Relaxed structures: Ta2O5

The amount of F in Ta2O5 was varied, by putting it in place of one O atom (site 3 of 3) in cells of 28 and 14 atoms. In each cell the atoms and the lattice relaxed.

F substituting for O (site 3 of 3) in Ta2O5 (Pmmn), 5% F, relaxed in PBE (VASP):
{"group": "Amm2", "cell": {"a": 13.233, "b": 7.782, "c": 7.766}, "sites": [["F", "2b", 0.5, 0, 0.7501], ["O", "2b", 0.5, 0, 0.25], ["O", "4c", 0.1847, 0, 0.2501], ["O", "4c", 0.1875, 0, 0.7499], ["O", "4c", 0.3558, 0, 0.9975], ["O", "4c", 0.3559, 0, 0.5025], ["O", "4d", 0, 0.2467, 0.25], ["O", "8f", 0.1475, 0.2499, 0], ["O", "8f", 0.3143, 0.2476, 0.25], ["Ta", "4c", 0.3415, 0, 0.75], ["Ta", "4c", 0.3558, 0, 0.25], ["Ta", "8f", 0.1446, 0.2453, 0.25]]}

F substituting for O (site 3 of 3) in Ta2O5 (Pmmn), 10% F, relaxed in PBE (VASP):
14
Lattice="0 -3.9053 0 -3.864 0 0 0 0 -13.3522" pbc="T T T"
O -1.932 0 -11.384
Ta 0 0 -11.44
O 0 -1.953 -10.808
O 0 0 -9.158
Ta 0 -1.953 -8.772
O -1.932 -1.953 -8.507
F 0 -1.953 -6.676
O -1.932 -1.953 -4.846
Ta 0 -1.953 -4.58
O 0 0 -4.194
O 0 -1.953 -2.544
O -1.932 0 -1.968
Ta 0 0 -1.912
O 0 0 0
